Relaxed structures: La2GaAlO6

Films of La2GaAlO6 with (100) faces were cut to different thicknesses. Each has the bulk's composition, and bare surfaces. The in-plane lattice was held at the bulk's, and all atoms relaxed.

The (100) surface of La2GaAlO6 (I4/m), 5.4 Å film, relaxed in PBEsol (Quantum ESPRESSO):
20
Lattice="7.7122 0 0 0 5.3832 0 0 0 17.9538" pbc="T T F"
O 3.856 1.06 6.622
O 0 4.305 6.721
La 1.916 0.008 7.512
La 5.796 0.008 7.512
Ga 3.856 2.502 7.788
O 1.883 2.715 7.802
O 5.829 2.715 7.802
Al 0 2.902 7.857
O 0 1.14 8.457
O 3.856 4.307 8.465
O 3.856 1.551 9.497
O 0 3.768 9.489
Al 3.856 5.173 10.096
Ga 0 0.189 10.166
O 1.973 5.36 10.152
O 5.739 5.36 10.152
La 1.94 2.684 10.441
La 5.772 2.684 10.441
O 3.856 3.769 11.232
O 0 1.631 11.331

The (100) surface of La2GaAlO6 (I4/m), 8.1 Å film, relaxed in PBEsol (Quantum ESPRESSO):
30
Lattice="7.7122 0 0 0 5.3832 0 0 0 20.6482" pbc="T T F"
O 3.856 0.968 6.612
O 0 4.372 6.688
O 1.886 2.706 7.648
O 5.826 2.706 7.648
La 1.92 5.381 7.566
La 5.792 5.381 7.566
Ga 3.856 2.511 7.676
Al 0 2.889 7.737
O 0 1.172 8.557
O 3.856 4.258 8.641
O 3.856 1.55 9.339
O 0 3.776 9.326
Ga 0 0 10.324
O 1.961 0 10.324
Al 3.856 0 10.324
O 5.751 0 10.324
La 1.949 2.692 10.324
La 5.763 2.692 10.324
O 0 1.607 11.322
O 3.856 3.833 11.309
O 3.856 1.125 12.008
O 0 4.211 12.091
Al 0 2.494 12.911
O 1.886 2.677 13
O 5.826 2.677 13
Ga 3.856 2.872 12.972
La 1.92 0.002 13.082
La 5.792 0.002 13.082
O 0 1.012 13.96
O 3.856 4.415 14.036

The (100) surface of La2GaAlO6 (I4/m), 10.8 Å film, relaxed in PBEsol (Quantum ESPRESSO):
40
Lattice="7.7122 0 0 0 5.3832 0 0 0 23.3426" pbc="T T F"
O 3.856 0.962 6.609
O 0 4.388 6.687
La 1.921 0.003 7.572
La 5.792 0.003 7.572
O 1.883 2.705 7.644
O 5.829 2.705 7.644
Ga 3.856 2.505 7.676
Al 0 2.901 7.736
O 0 1.189 8.588
O 3.856 4.25 8.649
O 3.856 1.549 9.328
O 0 3.787 9.315
Ga 0 0.035 10.315
La 1.938 2.692 10.325
La 5.774 2.692 10.325
O 1.962 5.382 10.295
Al 3.856 5.359 10.307
O 5.75 5.382 10.295
O 0 1.632 11.422
O 3.856 3.802 11.359
O 3.856 1.06 11.92
O 0 4.273 11.983
Al 0 2.716 13.036
O 1.894 2.692 13.047
Ga 3.856 2.656 13.027
O 5.818 2.692 13.047
La 1.918 5.382 13.017
La 5.794 5.382 13.017
O 0 1.143 14.015
O 3.856 4.288 14.027
O 0 3.824 14.693
O 3.856 1.502 14.754
Al 3.856 5.173 15.607
Ga 0 0.186 15.667
O 1.973 5.37 15.699
O 5.739 5.37 15.699
La 1.935 2.689 15.771
La 5.777 2.689 15.771
O 0 1.73 16.734
O 3.856 3.687 16.655
